Relaxed structures: SrO6Cl2

In SrO6Cl2, one Cl atom in 8 was replaced by S or Br. All runs used one cell of 36 atoms, in which the atoms and the lattice relaxed.

SrO6Cl2 (Fdd2), relaxed in r2SCAN (VASP):
{"group": "Fdd2", "cell": {"a": 11.503, "b": 12.597, "c": 7.453}, "sites": [["Cl", "16b", 0.0535, 0.2695, 0.8146], ["O", "16b", 0.0117, 0.1318, 0.27], ["O", "16b", 0.0404, 0.307, 0.3716], ["O", "16b", 0.1227, 0.292, 0.9762], ["Sr", "8a", 0, 0, 0.0008]]}

SrO6Cl2 (Fdd2), relaxed in PBEsol (VASP):
{"group": "Fdd2", "cell": {"a": 11.502, "b": 12.531, "c": 7.462}, "sites": [["Cl", "16b", 0.0534, 0.2699, 0.8148], ["O", "16b", 0.0119, 0.1303, 0.2687], ["O", "16b", 0.0417, 0.307, 0.3721], ["O", "16b", 0.1226, 0.293, 0.9775], ["Sr", "8a", 0, 0, 0.9994]]}

S substituting for Cl in SrO6Cl2 (Fdd2), 1 in 8, spin-polarized, relaxed in r2SCAN (VASP):
36
Lattice="-0.0422 0.0045 -7.4571 -5.7934 -6.2974 -0.029 -5.7603 6.2666 -0.0363" pbc="T T T"
O -8.745 -1.618 -7.326
O -2.733 1.378 -7.345
Cl -8.1 -0.308 -7.068
Cl -3.556 0.187 -6.962
O -2.517 -0.827 -6.568
O -9.231 0.594 -6.631
O -7.235 -0.467 -5.886
O -4.281 0.55 -5.735
Sr -3.054 -3.255 -5.621
O -5.646 -4.539 -5.506
O -5.809 4.793 -5.457
Cl -6.453 -3.344 -5.109
S -5.268 3.498 -5.033
O -5.4 -2.343 -4.71
O -6.352 2.525 -4.738
O -7.176 -3.708 -3.883
O -4.307 3.588 -3.936
Sr -5.884 0.083 -3.767
O -2.952 -1.602 -3.599
O -8.537 1.384 -3.643
Cl -2.299 -0.297 -3.322
Cl -9.31 0.162 -3.261
O -8.234 -0.807 -2.849
O -3.418 0.598 -2.844
O -1.409 -0.489 -2.164
O -10.061 0.496 -2.043
Sr -2.956 3.05 -1.864
O -5.614 1.715 -1.763
O -5.846 -1.575 -1.74
Cl -5.183 -2.873 -1.469
Cl -6.408 2.918 -1.365
O -6.301 -3.78 -1.005
O -5.349 3.908 -0.959
O -4.307 -2.685 -0.301
O -7.142 2.56 -0.144
Sr -0.1 0.083 -0.005

S substituting for Cl in SrO6Cl2 (Fdd2), 1 in 8, spin-polarized, relaxed in PBEsol (VASP):
36
Lattice="-0.0477 0.0048 -7.4687 -5.7863 -6.2645 -0.0331 -5.7585 6.2387 -0.0409" pbc="T T T"
O -8.735 -1.634 -7.351
O -2.714 1.378 -7.371
Cl -8.092 -0.317 -7.08
Cl -3.549 0.187 -6.973
O -9.24 0.596 -6.676
O -2.503 -0.821 -6.542
O -7.258 -0.476 -5.864
O -4.298 0.576 -5.759
Sr -3.06 -3.246 -5.644
O -5.622 -4.514 -5.538
O -5.802 4.802 -5.477
Cl -6.443 -3.319 -5.128
S -5.263 3.493 -5.047
O -6.366 2.519 -4.756
O -5.384 -2.319 -4.707
O -7.179 -3.705 -3.905
O -4.318 3.59 -3.919
Sr -5.886 0.095 -3.785
O -8.526 1.388 -3.672
O -2.958 -1.623 -3.609
Cl -2.3 -0.318 -3.309
Cl -9.3 0.156 -3.289
O -3.433 0.593 -2.863
O -8.213 -0.798 -2.833
O -1.447 -0.523 -2.112
O -10.094 0.5 -2.09
Sr -2.954 3.028 -1.879
O -5.842 -1.538 -1.756
O -5.596 1.701 -1.78
Cl -5.174 -2.841 -1.472
Cl -6.393 2.911 -1.371
O -6.303 -3.758 -1.022
O -5.322 3.896 -0.946
O -4.313 -2.643 -0.281
O -7.142 2.541 -0.152
Sr -0.102 0.09 -0.015

Br substituting for Cl in SrO6Cl2 (Fdd2), 1 in 8, relaxed in r2SCAN (VASP):
36
Lattice="0.0215 0.0204 -7.4709 -5.7534 -6.2868 0.0334 -5.7997 6.3299 -0.0002" pbc="T T T"
O -8.844 -1.401 -7.266
O -2.85 1.619 -7.311
Cl -3.519 0.318 -7.038
Cl -8.038 -0.202 -6.87
O -2.415 -0.581 -6.551
O -9.085 0.82 -6.527
O -4.416 0.534 -5.883
O -7.359 -0.548 -5.612
Sr -8.59 3.263 -5.581
O -6.012 4.693 -5.533
O -5.636 -4.667 -5.428
Br -5.081 3.337 -5.245
Cl -6.343 -3.41 -5.083
O -5.239 -2.432 -4.763
O -6.272 2.318 -4.64
O -4.17 3.732 -3.934
O -7.048 -3.645 -3.811
Sr -5.695 -0.05 -3.703
O -3.064 -1.387 -3.607
O -8.664 1.655 -3.509
Cl -2.256 -0.195 -3.208
Cl -9.274 0.333 -3.23
O -3.305 0.824 -2.85
O -8.132 -0.523 -2.724
O -10.181 0.505 -2.082
O -1.569 -0.546 -1.956
Sr -8.57 -3.029 -1.834
O -5.905 -1.691 -1.685
O -5.656 1.618 -1.697
Cl -5.138 -2.936 -1.368
Cl -6.379 2.874 -1.38
O -5.287 3.852 -1.017
O -6.208 -3.876 -0.872
O -4.272 -2.636 -0.22
O -7.13 2.635 -0.132
Sr -11.52 0.012 0.021

Br substituting for Cl in SrO6Cl2 (Fdd2), 1 in 8, relaxed in PBEsol (VASP):
36
Lattice="0.0298 0.0224 -7.4787 -5.7472 -6.2553 0.0417 -5.79 6.2951 0.0045" pbc="T T T"
O -8.844 -1.4 -7.28
O -2.845 1.647 -7.323
Cl -3.512 0.341 -7.033
Cl -8.029 -0.199 -6.874
O -2.396 -0.558 -6.545
O -9.083 0.83 -6.528
O -4.403 0.571 -5.861
O -7.35 -0.554 -5.609
Sr -8.567 3.255 -5.582
O -6.002 4.68 -5.542
O -5.625 -4.666 -5.438
Br -5.076 3.308 -5.259
Cl -6.334 -3.409 -5.068
O -5.221 -2.415 -4.786
O -6.274 2.313 -4.598
O -4.101 3.706 -3.983
O -6.991 -3.654 -3.762
Sr -5.682 -0.055 -3.711
O -3.079 -1.381 -3.62
O -8.667 1.669 -3.51
Cl -2.259 -0.193 -3.199
Cl -9.265 0.331 -3.235
O -3.314 0.833 -2.836
O -8.105 -0.517 -2.725
O -10.181 0.491 -2.078
O -1.583 -0.567 -1.937
Sr -8.55 -3.003 -1.844
O -5.899 -1.671 -1.689
O -5.655 1.571 -1.689
Cl -5.129 -2.926 -1.369
Cl -6.373 2.831 -1.352
O -5.268 3.828 -1.045
O -6.208 -3.856 -0.842
O -4.233 -2.618 -0.235
O -7.064 2.597 -0.057
Sr -5.754 6.255 -0.019
